Trigonal Zn3SSeTe from first principles

The starting structure is that of ZnTe (F-43m), with 1/3 of the Te replaced by S and 1/3 of the Te replaced by Se in one ordered arrangement.

How was it computed?
PBE: plane-wave DFT (VASP), gave the structure
B3LYP: hybrid DFT (VASP), at the PBE geometry
MACE-MPA-0: machine-learned potential, relaxed for itself

Computing times, on virtual CPUs of a shared server
Method | k-points | One run
PBE (VASP) | 8×8×3 | not given
rSCAN (GPAW) | 8×8×3 | 6.3 min on 2 CPUs
B3LYP (VASP) | 4×4×2 | not given
MACE-MPA-0 | n/a | under 1 s on 1 CPU
One run is the wall time to compute the 6-atom cell from scratch, at fixed geometry with those k-points, plus any analysis of its bands, orbitals and charges, which differs between methods.

Spin-orbit coupling is left out of the properties listed below, though the crystal holds Te. The formation energy's elemental references include the S8 molecule.

Where are the atoms?
{"space_group": "P3m1 (No. 156)", "abc_angstrom": [4.097, 4.097, 10.039], "angles": [90, 90, 120], "sites": [["S", "1a", 0, 0, 0.2421], ["Zn", "1b", 0.3333, 0.6667, 0.1756], ["Zn", "1a", 0, 0, 0.4758], ["Zn", "1c", 0.6667, 0.3333, 0.8469], ["Se", "1b", 0.3333, 0.6667, 0.9278], ["Te", "1c", 0.6667, 0.3333, 0.5819]]}

What does the calculation predict?
Property | Method and value
Band gap (eV) | PBE gives 0.32, B3LYP gives 1.57
Formation energy (eV/atom) | PBE gives −0.608, MACE-MPA-0 gives −0.629
Volume per atom (Å³) | PBE gives 24.32, MACE-MPA-0 gives 24.43
Bulk modulus (GPa) | PBE gives 54, MACE-MPA-0 gives 51
Harmonic-mean electron mass (m_e) | PBE gives 0.090

In PBE the gap is direct; the valence edge is mainly Te p. The force field Stillinger-Weber disagrees on the bulk modulus, giving 91 GPa.

What is known of its stability?
At 0 K, PBE finds no imaginary vibration at the zone centre.